InGa6Sb7 (I-4m2)

InGa6Sb7 was built from InGa6As7 (I-4m2; itself made from GaAs by substitution) by replacing As by Sb.

Our DFT code relaxed the cell in r2SCAN, with our DFT code's soft PAW datasets, plane waves to 500 eV, Gaussian smearing of 0.02 eV. That geometry also served for the hybrid HSE06 (our DFT code).

Computing times, on virtual CPUs of a shared AMD EPYC server
Method | k-points | One run
r2SCAN (our DFT code) | 5×5×5 | 3.2 min on 1 CPU
r2SCAN+SOC (our DFT code) | 5×5×5 | 2 min on 4 CPUs
HSE06 (our DFT code) | 3×3×3 | 96 s on 2 CPUs
HISS (our DFT code) | 3×3×3 | 98 s on 2 CPUs
One run is the wall time to compute the 14-atom cell from scratch, at fixed geometry with those k-points, plus any analysis of its bands, orbitals and charges, which differs between methods.

Spin-orbit coupling is left out of the properties listed below, though the crystal holds Sb. For the thermal conductivity, force constants were fitted to randomly displaced supercells, with k-meshes of their own, for the phonons' Boltzmann equation with three-phonon, four-phonon and isotope scattering. The crystal is perfect, ordered and at its 0 K volume, and conduction and scattering by electrons are left out. With r2SCAN or PBEsol, half of about 90 measured crystals came within a fifth and nine in ten within a factor of 2, not counting the softest and most anharmonic, for which no value is given. Where a gap was too narrow for Born charges, long-range dipole forces are left out, which in tests changed a value by up to about 10%. A random alloy can conduct several times less than an ordered one, and tens of times less if its masses differ widely. A learned potential lacks long-range dipole forces, and is typically 10 to 25% from DFT.

The crystal is tetragonal (I-4m2). Its primitive cell in POSCAR format:
InGa6Sb7
1.0
0 -4.3889 0
-4.3889 0 0
2.1944 -2.1944 -21.6007
Ga Sb In
6 7 1
Direct
0.9251 0.0749 0.1498
0.355 0.645 0.2899
0.785 0.215 0.43
0.215 0.785 0.57
0.645 0.355 0.7101
0.0749 0.9251 0.8502
0.32 0.18 0.36
0.75 0.75 0.5
0.18 0.32 0.64
0.61 0.89 0.7801
0.0401 0.4599 0.9198
0.4599 0.0401 0.0802
0.89 0.61 0.2199
0.5 0.5 0

At 0 K, r2SCAN finds no imaginary vibration at the zone centre.

Property | Method and value
Band gap (eV) | r2SCAN gives 0.28, HSE06 gives 0.59
Formation energy (eV/atom) | r2SCAN gives −0.218
Volume per atom (Å³) | r2SCAN gives 29.72
Mean lattice thermal conductivity at 300 K (W/(m K)) | r2SCAN gives 16.8

The r2SCAN gap is so narrow that the bands may be crossed or inverted. The hybrid HISS in our DFT code disagrees on the band gap, giving 0.90 eV. Local-orbital PBEsol in the program SIESTA disagrees on the band gap, giving 0.00 eV. G0W0@r2SCAN in the program VASP has no result, as it failed a test of convergence.

The measured band gap is 0.549 eV (Teng et al., n.d.; one of 2 reports; on samples of about this composition whose sites are disordered), while HSE06 gives 0.59 eV.